TiNbSn2S8 (P2/m)

TiNbSn2S8 was built from TiVSn2S8 (P2/m; itself made from SnS2 by substitution) by replacing V by Nb.

Method
We optimised the atoms and lattice with plane-wave r2SCAN+D3(BJ) in VASP, keeping the symmetry.

Computing times, on virtual CPUs of a shared Intel Xeon server
Method | k-points | One run
r2SCAN+D3(BJ) (VASP) | 6×5×5 | not given
r2SCAN+D3(BJ) (GPAW) | 6×5×5 | 6.3 min on 8 CPUs
One run is the wall time to compute the 12-atom cell from scratch, at fixed geometry with those k-points, plus any analysis of its bands, orbitals and charges, which differs between methods.

The formation energy's elemental references include the S8 molecule. The density of states is a broadened average over interpolated bands, and can be 20% or more from the value at the Fermi level itself.

Structure
data_TiNbSn2S8
_symmetry_space_group_name_H-M 'P2/m'
_symmetry_Int_Tables_number 10
_cell_length_a 5.771
_cell_length_b 7.076
_cell_length_c 6.334
_cell_angle_alpha 90
_cell_angle_beta 90.04
_cell_angle_gamma 90
loop_
_atom_site_label
_atom_site_fract_x
_atom_site_fract_y
_atom_site_fract_z
S1 0.2474 0 0.319
S2 0.755 0.2513 0.1555
S3 0.2472 0.5 0.315
Ti1 0 0.5 0
Nb1 0 0 0
Sn1 0 0.2531 0.5

Properties
Property | r2SCAN+D3(BJ)
Formation energy (eV/atom) | −0.928
Volume per atom (Å³) | 21.55
Density of states within 0.4 eV of E_F (states/eV per atom) | 0.30

It has no band gap in r2SCAN+D3(BJ), and the states at the Fermi level are mainly Nb d and Ti d.